Relaxed structures: Ti2Rh3Co3

The amount of Ni in Ti2Rh3Co3 was varied, by putting it in place of one Co atom (next to 4 Co, 4 Rh and 4 Ti) in cells of 32 and 16 atoms. In each cell the atoms and the lattice relaxed.

Ni substituting for Co (next to 4 Co, 4 Rh and 4 Ti) in Ti2Rh3Co3 (P-4m2), 8.33% Ni, spin-polarized, relaxed in PBE (VASP):
{"group": "I-4m2", "cell": {"a": 7.44, "c": 14.961}, "sites": [["Co", "2d", 0, 0.5, 0.75], ["Co", "4e", 0, 0, 0.2501], ["Co", "8i", 0, 0.2495, 0.3714], ["Co", "8i", 0, 0.2501, 0.8706], ["Ni", "2c", 0, 0.5, 0.25], ["Rh", "2a", 0, 0, 0], ["Rh", "2b", 0, 0, 0.5], ["Rh", "4f", 0, 0.5, 0.5], ["Rh", "8i", 0, 0.25, 0.6294], ["Rh", "8i", 0, 0.2501, 0.1293], ["Ti", "8g", 0.2499, 0.2499, 0], ["Ti", "8h", 0.2488, 0.2512, 0.75]]}

Ni substituting for Co (next to 4 Co, 4 Rh and 4 Ti) in Ti2Rh3Co3 (P-4m2), 16.7% Ni, spin-polarized, relaxed in PBE (VASP):
{"group": "I-42m", "cell": {"a": 5.263, "c": 14.954}, "sites": [["Co", "2b", 0, 0, 0.5], ["Co", "8i", 0.25, 0.25, 0.6214], ["Ni", "2a", 0, 0, 0], ["Rh", "4e", 0, 0, 0.2502], ["Rh", "8i", 0.25, 0.25, 0.8792], ["Ti", "4c", 0, 0.5, 0], ["Ti", "4d", 0, 0.5, 0.25]]}
